Relaxed structures: In3Cu5O4

Films of In3Cu5O4 with (100) faces were cut to different thicknesses. Each has the bulk's composition, and bare surfaces. Indices refer to the conventional cell of the ordered crystal (P2). The in-plane lattice was held at the bulk's, and all atoms relaxed.

The (100) surface of In3Cu5O4 (P2), 4.5 Å film, relaxed in PBE:
12
Lattice="7.3555 0 0 0 6.3119 0 0 0 17.1598" pbc="T T F"
In 5.077 0.787 6.345
O 6.839 0.933 7.611
O 3.899 4.049 7.651
Cu 2.054 3.604 8.009
Cu 4.165 2.482 8.58
Cu 7.11 2.482 8.58
In 0.56 5.638 8.58
Cu 3.916 5.638 8.58
Cu 2.054 1.36 9.151
O 3.899 0.914 9.509
O 6.839 4.03 9.548
In 5.077 4.177 10.814

The (100) surface of In3Cu5O4 (P2), 9.0 Å film, relaxed in PBE:
24
Lattice="7.3555 0 0 0 6.3119 0 0 0 21.639" pbc="T T F"
In 5.8 2.166 6.821
Cu 1.9 3.515 7.269
O 3.767 3.252 7.606
In 0.41 5.268 8.116
O 6.676 0.693 8.588
Cu 3.309 1.738 8.56
Cu 3.562 4.811 8.661
Cu 0.294 2.214 9.16
O 3.32 0.159 9.488
O 0.369 3.928 9.929
Cu 1.874 0.344 10.638
In 5.497 0.543 10.657
In 5.497 3.746 10.982
Cu 1.874 3.945 11.001
O 0.369 0.361 11.71
O 3.32 4.13 12.151
Cu 0.294 2.075 12.479
Cu 3.562 5.79 12.978
Cu 3.309 2.551 13.079
O 6.676 3.596 13.051
In 0.41 5.333 13.523
O 3.767 1.037 14.033
Cu 1.9 0.774 14.37
In 5.8 2.123 14.818
